Relaxed structures: Sr2TiMoO6

A uniaxial stress strained Sr2TiMoO6 along [100]. Positive strain is tensile. Indices refer to the conventional cell of the ordered crystal (I4/m). On the cubic axes of the simpler crystal in which Ti and Mo aren't told apart, [100] is of the type <110>. The atoms and the rest of the lattice relaxed, so that the only stress is the imposed one.

Sr2TiMoO6 (I4/m), spin-polarized, relaxed in PBE (VASP):
{"group": "I4/m", "cell": {"a": 5.615, "c": 7.946}, "sites": [["Mo", "2a", 0, 0, 0], ["O", "4e", 0, 0, 0.2501], ["O", "8h", 0.2423, 0.2576, 0.5], ["Sr", "4d", 0, 0.5, 0.25], ["Ti", "2b", 0, 0, 0.5]]}

Sr2TiMoO6 (I4/m), -1.5% uniaxial strain along [100], spin-polarized, relaxed in PBE (VASP):
{"group": "C2/m", "cell": {"a": 7.902, "b": 7.973, "c": 5.533, "beta": 134.43}, "sites": [["Mo", "2a", 0, 0, 0], ["O", "4g", 0, 0.2499, 0], ["O", "4i", 0.2379, 0.5, 0.9759], ["O", "4i", 0.2384, 0, 0.5008], ["Sr", "4h", 0, 0.25, 0.5], ["Ti", "2b", 0, 0.5, 0]]}

Sr2TiMoO6 (I4/m), -3% uniaxial strain along [100], spin-polarized, relaxed in PBE (VASP):
{"group": "C2/m", "cell": {"a": 7.86, "b": 8.007, "c": 5.448, "beta": 133.86}, "sites": [["Mo", "2a", 0, 0, 0], ["O", "4g", 0, 0.2498, 0], ["O", "4i", 0.2326, 0.5, 0.9647], ["O", "4i", 0.2333, 0, 0.5018], ["Sr", "4h", 0, 0.2501, 0.5], ["Ti", "2b", 0, 0.5, 0]]}

Sr2TiMoO6 (I4/m), -4.5% uniaxial strain along [100], spin-polarized, relaxed in PBE (VASP):
{"group": "C2/m", "cell": {"a": 7.818, "b": 8.043, "c": 5.364, "beta": 133.28}, "sites": [["Mo", "2a", 0, 0, 0], ["O", "4g", 0, 0.2497, 0], ["O", "4i", 0.2283, 0.5, 0.9554], ["O", "4i", 0.2292, 0, 0.503], ["Sr", "4h", 0, 0.2501, 0.5], ["Ti", "2b", 0, 0.5, 0]]}

Sr2TiMoO6 (I4/m), -4.5% uniaxial strain along [100], other dimensions held, spin-polarized, relaxed in PBE (VASP):
{"group": "C2/m", "cell": {"a": 7.767, "b": 7.943, "c": 5.364, "beta": 133.68}, "sites": [["Mo", "2a", 0, 0, 0], ["O", "4g", 0, 0.2501, 0], ["O", "4i", 0.225, 0.5, 0.9493], ["O", "4i", 0.2263, 0, 0.5032], ["Sr", "4h", 0, 0.2501, 0.5], ["Ti", "2b", 0, 0.5, 0]]}
